Relaxed structures: GaAlSb2

In GaAlSb2, every Ga atom was replaced by B or In. Each began in the structure of GaAlSb2, and the atoms and the lattice relaxed within its symmetry.

InAlSb2 (R3m), held on the lattice of GaAlSb2, relaxed in PBE (VASP):
{"group": "R3m", "cell": {"a": 4.404, "c": 21.548}, "sites": [["Al", "3a", 0, 0, 0.999], ["In", "3a", 0, 0, 0.5011], ["Sb", "3a", 0, 0, 0.1202], ["Sb", "3a", 0, 0, 0.6297]]}
